Relaxed structures: SnS2

A uniaxial stress strained SnS2 along [11-20]. Positive strain is tensile. The atoms and the rest of the lattice relaxed, so that the only stress is the imposed one.

SnS2 (P63mc), -1.2% uniaxial strain along [11-20], relaxed in r2SCAN+D3(BJ) (VASP):
{"group": "Cmc2_1", "cell": {"a": 3.615, "b": 6.355, "c": 11.941}, "sites": [["S", "4a", 0, 0.0012, 0.3771], ["S", "4a", 0, 0.3326, 0.1229], ["Sn", "4a", 0, 0.3342, 0.5]]}

SnS2 (P63mc), -1.2% uniaxial strain along [11-20], relaxed in rev-vdW-DF2 (Quantum ESPRESSO):
{"group": "Cmc2_1", "cell": {"a": 3.645, "b": 6.407, "c": 11.828}, "sites": [["S", "4a", 0, 0.0015, 0.3739], ["S", "4a", 0, 0.3324, 0.126], ["Sn", "4a", 0, 0.3345, 0.5001]]}

SnS2 (P63mc), -2.4% uniaxial strain along [11-20], relaxed in r2SCAN+D3(BJ) (VASP):
{"group": "Cmc2_1", "cell": {"a": 3.571, "b": 6.372, "c": 11.978}, "sites": [["S", "4a", 0, 0.0038, 0.377], ["S", "4a", 0, 0.3307, 0.123], ["Sn", "4a", 0, 0.3365, 0.5]]}

SnS2 (P63mc), -2.4% uniaxial strain along [11-20], relaxed in rev-vdW-DF2 (Quantum ESPRESSO):
{"group": "Cmc2_1", "cell": {"a": 3.601, "b": 6.425, "c": 11.869}, "sites": [["S", "4a", 0, 0.004, 0.3739], ["S", "4a", 0, 0.3309, 0.126], ["Sn", "4a", 0, 0.3365, 0.5001]]}

SnS2 (P63mc), -3.6% uniaxial strain along [11-20], relaxed in r2SCAN+D3(BJ) (VASP):
{"group": "Cmc2_1", "cell": {"a": 3.527, "b": 6.389, "c": 12.01}, "sites": [["S", "4a", 0, 0.0059, 0.3768], ["S", "4a", 0, 0.3296, 0.1232], ["Sn", "4a", 0, 0.3381, 0.5]]}

SnS2 (P63mc), -3.6% uniaxial strain along [11-20], relaxed in rev-vdW-DF2 (Quantum ESPRESSO):
{"group": "Cmc2_1", "cell": {"a": 3.556, "b": 6.441, "c": 11.913}, "sites": [["S", "4a", 0, 0.0066, 0.3739], ["S", "4a", 0, 0.3294, 0.1261], ["Sn", "4a", 0, 0.3386, 0.5001]]}

SnS2 (P63mc), -3.6% uniaxial strain along [11-20], other dimensions held, relaxed in r2SCAN+D3(BJ) (VASP):
{"group": "Cmc2_1", "cell": {"a": 3.527, "b": 6.337, "c": 11.9}, "sites": [["S", "4a", 0, 0.0041, 0.3754], ["S", "4a", 0, 0.3313, 0.1246], ["Sn", "4a", 0, 0.3363, 0.5]]}

SnS2 (P63mc), -3.6% uniaxial strain along [11-20], other dimensions held, relaxed in rev-vdW-DF2 (Quantum ESPRESSO):
{"group": "Cmc2_1", "cell": {"a": 3.556, "b": 6.39, "c": 11.784}, "sites": [["S", "4a", 0, 0.0052, 0.3722], ["S", "4a", 0, 0.3307, 0.1277], ["Sn", "4a", 0, 0.3372, 0.5001]]}
